Relaxed structures: Pt3Cd4

Biaxial strain was applied to Pt3Cd4 in the (001) plane. Positive strain is tensile. The atoms and the rest of the lattice relaxed, so that the only stress is the imposed one.

Pt3Cd4 (C2/m), -0.5% biaxial strain in the (001) plane, relaxed in PBE:
{"group": "C2/m", "cell": {"a": 12.488, "b": 4.45, "c": 5.587, "beta": 109.12}, "sites": [["Cd", "4i", 0.0664, 0.5, 0.3071], ["Cd", "4i", 0.1778, 0, 0.8083], ["Pt", "2a", 0, 0, 0], ["Pt", "4i", 0.2144, 0, 0.3339]]}

Pt3Cd4 (C2/m), -1% biaxial strain in the (001) plane, relaxed in PBE:
{"group": "C2/m", "cell": {"a": 12.425, "b": 4.428, "c": 5.618, "beta": 109.12}, "sites": [["Cd", "4i", 0.0651, 0.5, 0.3081], ["Cd", "4i", 0.1781, 0, 0.809], ["Pt", "2a", 0, 0, 0], ["Pt", "4i", 0.2146, 0, 0.3342]]}

Pt3Cd4 (C2/m), -1.5% biaxial strain in the (001) plane, relaxed in PBE:
{"group": "C2/m", "cell": {"a": 12.363, "b": 4.405, "c": 5.654, "beta": 109.18}, "sites": [["Cd", "4i", 0.0637, 0.5, 0.309], ["Cd", "4i", 0.1784, 0, 0.8099], ["Pt", "2a", 0, 0, 0], ["Pt", "4i", 0.2148, 0, 0.3347]]}

Pt3Cd4 (C2/m), -1.5% biaxial strain in the (001) plane, other dimensions held, relaxed in PBE:
{"group": "C2/m", "cell": {"a": 12.363, "b": 4.405, "c": 5.55, "beta": 108.86}, "sites": [["Cd", "4i", 0.0641, 0.5, 0.3107], ["Cd", "4i", 0.1775, 0, 0.8076], ["Pt", "2a", 0, 0, 0], ["Pt", "4i", 0.2146, 0, 0.3334]]}
